Relaxed structures: SiGe2N4

In SiGe2N4, one Si atom in 4 was replaced by Al, Ga or Sb. All runs used one cell of 28 atoms, in which the atoms and the lattice relaxed.

Al substituting for Si in SiGe2N4 (P21/m), 1 in 4, spin-polarized, relaxed in PBE (VASP):
28
Lattice="0 0 6.1191 3.9984 6.9187 0 -4.0399 6.9428 0" pbc="T T T"
N -1.48 6.682 0.688
Ge -1.711 8.495 0.74
N 0.02 9.198 0.748
N -1.156 2.228 0.768
N 2.572 4.863 0.75
Si 1.41 8.137 0.764
Ge 0.238 11.051 0.767
Ge -0.252 2.775 2.295
N 0.008 4.598 2.295
Ge 1.692 5.345 2.295
Al -1.459 5.748 2.295
N 1.423 7.218 2.295
N -2.592 8.966 2.295
N 1.063 11.566 2.295
N -1.156 2.228 3.821
N 2.572 4.863 3.839
Si 1.41 8.137 3.825
Ge -1.711 8.495 3.849
N 0.02 9.198 3.841
Ge 0.238 11.051 3.822
N -1.48 6.682 3.901
Ge -0.3 2.813 5.354
N -0.09 4.673 5.354
Ge 1.655 5.361 5.354
Si -1.493 5.761 5.354
N 1.447 7.226 5.354
N -2.599 9.109 5.354
N 1.127 11.589 5.354

Ga substituting for Si in SiGe2N4 (P21/m), 1 in 4, spin-polarized, relaxed in PBE (VASP):
28
Lattice="0 0 6.1339 4.0084 6.9457 0 -4.0376 6.9627 0" pbc="T T T"
N 2.582 4.887 0.747
N -1.489 6.727 0.656
Ge -1.707 8.536 0.736
N 0.028 9.223 0.745
N -1.154 2.236 0.769
Si 1.422 8.166 0.764
Ge 0.242 11.074 0.761
Ge -0.248 2.772 2.3
N 0.046 4.592 2.3
Ge 1.717 5.371 2.3
Ga -1.457 5.778 2.3
N 1.44 7.245 2.3
N -2.585 8.984 2.3
N 1.054 11.56 2.3
N -1.154 2.236 3.831
Si 1.422 8.166 3.836
Ge 0.242 11.074 3.839
N 2.582 4.887 3.854
N -1.489 6.727 3.944
Ge -1.707 8.536 3.864
N 0.028 9.223 3.855
Ge -0.302 2.832 5.367
N -0.092 4.696 5.367
Ge 1.657 5.385 5.367
Si -1.501 5.773 5.367
N 1.464 7.253 5.367
N -2.591 9.166 5.367
N 1.141 11.613 5.367

Sb substituting for Si in SiGe2N4 (P21/m), 1 in 4, spin-polarized, relaxed in PBE (VASP):
28
Lattice="0 0 6.2452 3.9461 6.9703 0 -4.0412 7.0259 0" pbc="T T T"
N -1.835 6.832 0.528
Ge -1.775 8.663 0.719
N -1.138 2.241 0.777
N 2.621 4.938 0.754
Si 1.386 8.189 0.77
N -0.014 9.234 0.777
Ge 0.222 11.077 0.772
Ge -0.258 2.747 2.342
N 0.123 4.549 2.342
Ge 1.779 5.381 2.342
Sb -1.348 5.966 2.342
N 1.418 7.258 2.342
N -2.598 9.037 2.342
N 1.073 11.558 2.342
N -1.138 2.241 3.907
N 2.621 4.938 3.93
Si 1.386 8.189 3.914
N -0.014 9.234 3.907
Ge 0.222 11.077 3.912
Ge -1.775 8.663 3.965
N -1.835 6.832 4.156
Ge -0.348 2.925 5.465
N -0.129 4.792 5.465
Ge 1.657 5.402 5.465
Si -1.582 5.785 5.465
N 1.408 7.277 5.465
N -2.597 9.403 5.465
N 1.136 11.516 5.465
